Relaxed structures: ScCuSe2

In ScCuSe2, a fraction x of the Se atoms was replaced by S. Every composition used one cell of 12 atoms with 6 of these sites, and the atoms and the lattice relaxed.

ScCuSe2 (P3m1), relaxed in HSE06 (our DFT code):
{"group": "P3m1", "cell": {"a": 3.919, "c": 6.388}, "sites": [["Cu", "1a", 0, 0, 0.0079], ["Sc", "1c", "2/3", "1/3", 0.6052], ["Se", "1a", 0, 0, 0.3839], ["Se", "1b", "1/3", "2/3", 0.8582]]}

ScCuSe2 (P3m1), relaxed in PBEsol (our DFT code):
{"group": "P3m1", "cell": {"a": 3.884, "c": 6.195}, "sites": [["Cu", "1a", 0, 0, 0.0036], ["Sc", "1c", "2/3", "1/3", 0.3905], ["Se", "1a", 0, 0, 0.6205], ["Se", "1b", "1/3", "2/3", 0.1302]]}

ScCuSe2 (P3m1), relaxed in vdW-DF2 (VASP):
{"group": "P3m1", "cell": {"a": 4.036, "c": 6.618}, "sites": [["Cu", "1a", 0, 0, 0.0155], ["Sc", "1c", "2/3", "1/3", 0.6015], ["Se", "1a", 0, 0, 0.3854], ["Se", "1b", "1/3", "2/3", 0.8528]]}

ScCuSe2 (P3m1), relaxed in r2SCAN+D3(BJ)-ATM (our DFT code):
{"group": "P3m1", "cell": {"a": 3.899, "c": 6.265}, "sites": [["Cu", "1a", 0, 0, 0.9989], ["Sc", "1c", "2/3", "1/3", 0.3928], ["Se", "1a", 0, 0, 0.6198], ["Se", "1b", "1/3", "2/3", 0.1332]]}

Sc3Cu3Se4S2 (Cm), relaxed in PBEsol (our DFT code):
{"group": "Cm", "cell": {"a": 6.617, "b": 11.465, "c": 6.1, "beta": 90.12}, "sites": [["Cu", "2a", 0.1892, 0.5, 0.9781], ["Cu", "4b", 0.1552, 0.1568, 0.0146], ["S", "2a", 0.1669, 0.5, 0.6103], ["S", "2a", 0.4961, 0.5, 0.1432], ["Sc", "2a", 0.3353, 0, 0.3933], ["Sc", "4b", 0.3323, 0.3387, 0.3908], ["Se", "4b", 0.0013, 0.3354, 0.1235], ["Se", "4b", 0.1676, 0.1675, 0.6258]]}

Sc3Cu3Se4S2 (Cm), relaxed in r2SCAN (our DFT code):
{"group": "Cm", "cell": {"a": 6.675, "b": 11.568, "c": 6.197, "beta": 90.09}, "sites": [["Cu", "2a", 0.1899, 0.5, 0.9737], ["Cu", "4b", 0.1548, 0.1563, 0.0093], ["S", "2a", 0.1671, 0.5, 0.6094], ["S", "2a", 0.4961, 0.5, 0.1461], ["Sc", "2a", 0.336, 0, 0.3956], ["Sc", "4b", 0.3322, 0.3385, 0.3934], ["Se", "4b", 0.0012, 0.3351, 0.1278], ["Se", "4b", 0.1674, 0.1672, 0.6243]]}

Sc3Cu3Se4S2 (Cm), relaxed in vdW-DF2 (VASP):
{"group": "Cm", "cell": {"a": 6.871, "b": 11.911, "c": 6.492, "beta": 90.15}, "sites": [["Cu", "2a", 0.1383, 0.5, 0.0423], ["Cu", "4b", 0.1819, 0.1539, 0.0033], ["S", "2a", 0.1661, 0.5, 0.3958], ["S", "2a", 0.3383, 0, 0.8407], ["Sc", "2a", 0.4957, 0.5, 0.5992], ["Sc", "4b", 0.0012, 0.3388, 0.6016], ["Se", "4b", 0.1654, 0.1673, 0.3799], ["Se", "4b", 0.3323, 0.3351, 0.859]]}

ScCuSeS (Cm), relaxed in PBEsol (our DFT code):
{"group": "Cm", "cell": {"a": 6.543, "b": 11.329, "c": 6.069, "beta": 90.11}, "sites": [["Cu", "2a", 0.188, 0.5, 0.9837], ["Cu", "4b", 0.1557, 0.1765, 0.0175], ["S", "2a", 0.1672, 0.5, 0.612], ["S", "4b", 0.3311, 0.3349, 0.1359], ["Sc", "2a", 0.49, 0.5, 0.3853], ["Sc", "4b", 0.0051, 0.3348, 0.388], ["Se", "2a", 0.3362, 0, 0.1176], ["Se", "4b", 0.1674, 0.166, 0.6265]]}

ScCuSeS (Cm), relaxed in r2SCAN (our DFT code):
{"group": "Cm", "cell": {"a": 6.607, "b": 11.438, "c": 6.16, "beta": 90.08}, "sites": [["Cu", "2a", 0.189, 0.5, 0.9791], ["Cu", "4b", 0.1552, 0.177, 0.0127], ["S", "2a", 0.1673, 0.5, 0.6106], ["S", "4b", 0.3313, 0.3349, 0.1391], ["Sc", "2a", 0.4902, 0.5, 0.388], ["Sc", "4b", 0.0051, 0.3349, 0.3904], ["Se", "2a", 0.3359, 0, 0.1223], ["Se", "4b", 0.1672, 0.1662, 0.6249]]}

ScCuSeS (Cm), relaxed in vdW-DF2 (VASP):
{"group": "Cm", "cell": {"a": 6.803, "b": 11.772, "c": 6.436, "beta": 90.12}, "sites": [["Cu", "2a", 0.1923, 0.5, 0.9633], ["Cu", "4b", 0.1525, 0.1794, 0.0018], ["S", "2a", 0.1675, 0.5, 0.6049], ["S", "4b", 0.3311, 0.3352, 0.152], ["Sc", "2a", 0.4898, 0.5, 0.3921], ["Sc", "4b", 0.0058, 0.3352, 0.3948], ["Se", "2a", 0.3358, 0, 0.1352], ["Se", "4b", 0.1678, 0.1662, 0.6208]]}

ScCuSeS (Cm), relaxed in r2SCAN+D3(BJ)-ATM (our DFT code):
{"group": "Cm", "cell": {"a": 6.577, "b": 11.386, "c": 6.13, "beta": 90.08}, "sites": [["Cu", "2a", 0.1888, 0.5, 0.9797], ["Cu", "4b", 0.1553, 0.1769, 0.0131], ["S", "2a", 0.1672, 0.5, 0.6112], ["S", "4b", 0.3313, 0.3349, 0.1386], ["Sc", "2a", 0.4904, 0.5, 0.3877], ["Sc", "4b", 0.0049, 0.3349, 0.39], ["Se", "2a", 0.3359, 0, 0.1213], ["Se", "4b", 0.1672, 0.1661, 0.6256]]}

Sc3Cu3SeS5 (P31m), relaxed in PBEsol (our DFT code):
{"group": "P31m", "cell": {"a": 6.481, "c": 5.941}, "sites": [["Cu", "3c", 0, 0.3546, 0.0038], ["S", "2b", "1/3", "2/3", 0.8617], ["S", "3c", 0, 0.3326, 0.3806], ["Sc", "3c", 0, 0.663, 0.6029], ["Se", "1a", 0, 0, 0.8803]]}

Sc3Cu3SeS5 (P31m), relaxed in r2SCAN (our DFT code):
{"group": "P31m", "cell": {"a": 6.537, "c": 6.036}, "sites": [["Cu", "3c", 0, 0.6444, 0.0087], ["S", "2b", "1/3", "2/3", 0.8584], ["S", "3c", 0, 0.667, 0.3817], ["Sc", "3c", 0, 0.3367, 0.6006], ["Se", "1a", 0, 0, 0.8758]]}

Sc3Cu3SeS5 (P31m), relaxed in vdW-DF2 (VASP):
{"group": "P31m", "cell": {"a": 6.709, "c": 6.31}, "sites": [["Cu", "3c", 0, 0.3604, 0.9771], ["S", "2b", "1/3", "2/3", 0.155], ["S", "3c", 0, 0.3328, 0.6137], ["Sc", "3c", 0, 0.6633, 0.4048], ["Se", "1a", 0, 0, 0.1375]]}

ScCuS2 (P3m1), relaxed in HSE06 (our DFT code):
{"group": "P3m1", "cell": {"a": 3.741, "c": 6.074}, "sites": [["Cu", "1a", 0, 0, 0.99], ["S", "1a", 0, 0, 0.6151], ["S", "1b", "1/3", "2/3", 0.1438], ["Sc", "1c", "2/3", "1/3", 0.3959]]}

ScCuS2 (P3m1), relaxed in vdW-DF2 (VASP):
{"group": "P3m1", "cell": {"a": 3.832, "c": 6.26}, "sites": [["Cu", "1a", 0, 0, 0.9821], ["S", "1a", 0, 0, 0.6142], ["S", "1b", "1/3", "2/3", 0.1491], ["Sc", "1c", "2/3", "1/3", 0.3994]]}

ScCuS2 (P3m1), relaxed in r2SCAN+D3(BJ)-ATM (our DFT code):
{"group": "P3m1", "cell": {"a": 3.718, "c": 5.971}, "sites": [["Cu", "1a", 0, 0, 0.9961], ["S", "1a", 0, 0, 0.6195], ["S", "1b", "1/3", "2/3", 0.1349], ["Sc", "1c", "2/3", "1/3", 0.3943]]}
